Relaxed structures: CoNiSi4

In CoNiSi4, a fraction x of the Ni atoms was replaced by Pt. Every composition used one cell of 12 atoms with 2 of these sites, and the atoms and the lattice relaxed.

CoNiSi4 (P4/mmm), relaxed in PBEsol (VASP):
{"group": "P4/mmm", "cell": {"a": 3.78, "c": 5.312}, "sites": [["Co", "1a", 0, 0, 0], ["Ni", "1d", 0.5, 0.5, 0.5], ["Si", "4i", 0, 0.5, 0.2461]]}

CoPtSi4 (P4/mmm), relaxed in PBEsol (VASP):
{"group": "P4/mmm", "cell": {"a": 3.825, "c": 5.777}, "sites": [["Co", "1a", 0, 0, 0], ["Pt", "1d", 0.5, 0.5, 0.5], ["Si", "4i", 0, 0.5, 0.2261]]}
